Monoclinic Mg5NbO6 from first principles

This crystal was derived from Mg5VO6 (C2/m) by replacing V by Nb.

How was it computed?
Structure relaxed by r2SCAN in the program VASP. Relaxed separately: PBEsol (VASP) and the machine-learned potential PET-OMat-S.

Computing times, on virtual CPUs of a shared Intel Xeon server
Method | k-points | One run
r2SCAN (VASP) | 8×8×7 | 3.1 min on 4 CPUs
PBEsol (VASP) | 8×8×7 | 4.1 min on 1 CPU
MVS (VASP) | 8×8×7 | 4.4 min on 2 CPUs
PET-OMat-S | n/a | under 1 s on 1 CPU
One run is the wall time to compute the 12-atom cell from scratch, at fixed geometry with those k-points, plus any analysis of its bands, orbitals and charges, which differs between methods.

The density of states is a broadened average over interpolated bands, and can be 20% or more from the value at the Fermi level itself. A review of the runs doubts the band gap, density of states, bulk modulus, shear modulus, formation energy and volume per atom from PBEsol (VASP), r2SCAN (VASP) and MVS (VASP), as a missing or small moment may come from starting with too little spin, or none.

What does the calculation predict?
Property | r2SCAN | PBEsol | PET-OMat-S
Formation energy (eV/atom) | −2.554 | −2.387 | n/a
Volume per atom (Å³) | 9.74 | 9.75 | 10.30
Bulk modulus (GPa) | 174 | 162 | 144
Density of states within 0.4 eV of E_F (states/eV per atom) | 0.57 | 0.57 | n/a
Shear modulus (GPa) | 64 | 88 | 71
Debye temperature from elasticity (K) | 595 | 692 | 628

It has no band gap in r2SCAN, and the states at the Fermi level are mainly Nb d. PBEsol+DMFT in the program w2dynamics has no result, as its moments came out too far above those with which the cell was relaxed.

What is known of its stability?
At 0 K, PET-OMat-S finds no imaginary vibration at the zone centre.

Where are the atoms?
{"space_group": "C2/m (No. 12)", "abc_angstrom": [5.248, 9.066, 5.222], "angles": [90, 109.87, 90], "sites": [["O", "4i", 0.2367, 0, 0.7632], ["O", "8j", 0.2396, 0.1752, 0.2453], ["Mg", "2a", 0, 0, 0], ["Mg", "4g", 0, 0.3345, 0], ["Mg", "4h", 0, 0.1658, 0.5], ["Nb", "2d", 0, 0.5, 0.5]]}